Au4SnSb (P4/mmm)

This crystal was derived from Ag4SnSb (P4/mmm) by replacing Ag by Au.

How was it computed?
The geometry is from r2SCAN (our DFT code, 500 eV cutoff) under symmetry constraints. Values from PBEsol (our DFT code) and the machine-learned potential PET-OMat-S follow a separate relaxation.

Computing times, on virtual CPUs of a shared AMD EPYC server
Method | k-points | One run
r2SCAN (our DFT code) | 10×10×5 | 63 s on 1 CPU
r2SCAN (VASP) | 10×10×5 | not given
PBEsol (our DFT code) | 10×10×5 | 35 s on 1 CPU
MS-PBEl (VASP) | 10×10×5 | not given
r2SCAN+SOC (our DFT code) | 10×10×5 | 68 s on 2 CPUs
HISS+SOC (our DFT code) | 8×8×4 | 4 min on 16 CPUs
HSE06 (our DFT code) | 8×8×4 | 53 s on 4 CPUs
PET-OMat-S | n/a | under 1 s on 1 CPU
One run is the wall time to compute the 6-atom cell from scratch, at fixed geometry with those k-points, plus any analysis of its bands, orbitals and charges, which differs between methods.

A machine-learned potential finds that this structure, once disturbed, distorts and gains at least 27 meV per atom. The density of states is a broadened average over interpolated bands, and can be 20% or more from the value at the Fermi level itself.

Where are the atoms?
data_Au4SnSb
_symmetry_space_group_name_H-M 'P4/mmm'
_symmetry_Int_Tables_number 123
_cell_length_a 3.83
_cell_length_b 3.83
_cell_length_c 8.322
_cell_angle_alpha 90
_cell_angle_beta 90
_cell_angle_gamma 90
loop_
_atom_site_label
_atom_site_fract_x
_atom_site_fract_y
_atom_site_fract_z
Au1 0 0 0.3312
Au2 0.5 0.5 0.1656
Sn1 0 0 0
Sb1 0.5 0.5 0.5

What is known of its stability?
At 0 K, PBEsol finds no imaginary vibration at the zone centre, though PET-OMat-S finds a vibration that is very soft or unstable. In r2SCAN it is unstable against its elements.

What does the calculation predict?
Formation energy (eV/atom): r2SCAN gives 0.034, PBEsol gives −0.035, PET-OMat-S gives −0.043
Volume per atom (Å³): r2SCAN gives 20.35, PBEsol gives 19.58, PET-OMat-S gives 20.76
Bulk modulus (GPa): PBEsol gives 113, PET-OMat-S gives 92
Density of states at E_F (states/eV per atom): r2SCAN gives 0.30, PBEsol gives 0.30
Highest phonon at Γ (cm⁻¹): PBEsol gives 157, PET-OMat-S gives 138

It has no band gap in r2SCAN. It has none in HISS+SOC or HSE06 either.